Relaxed structures: LiMo3O4

In LiMo3O4 at 20 GPa, every Mo atom was replaced by V, Ge or Sn. Each began in the structure of LiMo3O4, and the atoms and the lattice relaxed at 20 GPa within its symmetry.

LiMo3O4 (Cmmm), at 20 GPa, relaxed in PBE (our DFT code):
{"group": "Cmmm", "cell": {"a": 6.101, "b": 8.903, "c": 2.665}, "sites": [["Li", "2c", 0, 0.5, 0.5], ["Mo", "2d", 0, 0, 0.5], ["Mo", "4e", 0.25, 0.25, 0], ["O", "4g", 0.239, 0.5, 0], ["O", "4j", 0, 0.3107, 0.5]]}

LiMo3O4 (Cmmm), at 20 GPa, relaxed in r2SCAN (our DFT code):
{"group": "Cmmm", "cell": {"a": 6.102, "b": 8.837, "c": 2.643}, "sites": [["Li", "2c", 0, 0.5, 0.5], ["Mo", "2d", 0, 0, 0.5], ["Mo", "4e", 0.25, 0.25, 0], ["O", "4g", 0.2381, 0.5, 0], ["O", "4j", 0, 0.3103, 0.5]]}

LiMo3O4 (Cmmm), at 20 GPa, relaxed in revTPSS (VASP):
{"group": "Cmmm", "cell": {"a": 6.095, "b": 8.839, "c": 2.657}, "sites": [["Li", "2c", 0, 0.5, 0.5], ["Mo", "2d", 0, 0, 0.5], ["Mo", "4e", 0.25, 0.25, 0], ["O", "4g", 0.2359, 0.5, 0], ["O", "4j", 0, 0.3101, 0.5]]}

LiGe3O4 (Cmmm), at 20 GPa, relaxed in PBE (our DFT code):
{"group": "Cmmm", "cell": {"a": 6.258, "b": 8.516, "c": 3.112}, "sites": [["Ge", "2d", 0, 0, 0.5], ["Ge", "4e", 0.25, 0.25, 0], ["Li", "2c", 0, 0.5, 0.5], ["O", "4g", 0.2313, 0.5, 0], ["O", "4j", 0, 0.2653, 0.5]]}

LiSn3O4 (Cmmm), at 20 GPa, relaxed in PBE (our DFT code):
{"group": "Cmmm", "cell": {"a": 6.673, "b": 9.011, "c": 3.278}, "sites": [["Li", "2c", 0, 0.5, 0.5], ["O", "4g", 0.2222, 0.5, 0], ["O", "4j", 0, 0.2732, 0.5], ["Sn", "2d", 0, 0, 0.5], ["Sn", "4e", 0.25, 0.25, 0]]}

LiSn3O4 (Cmmm), at 20 GPa, relaxed in revTPSS (VASP) (doubtful: it relaxed to a cell whose proportions differ from the given one's by over 8%):
{"group": "Cmmm", "cell": {"a": 7.066, "b": 8.814, "c": 3.018}, "sites": [["Li", "2c", 0, 0.5, 0.5], ["O", "4g", 0.2101, 0.5, 0], ["O", "4j", 0, 0.2687, 0.5], ["Sn", "2d", 0, 0, 0.5], ["Sn", "4e", 0.25, 0.25, 0]]}
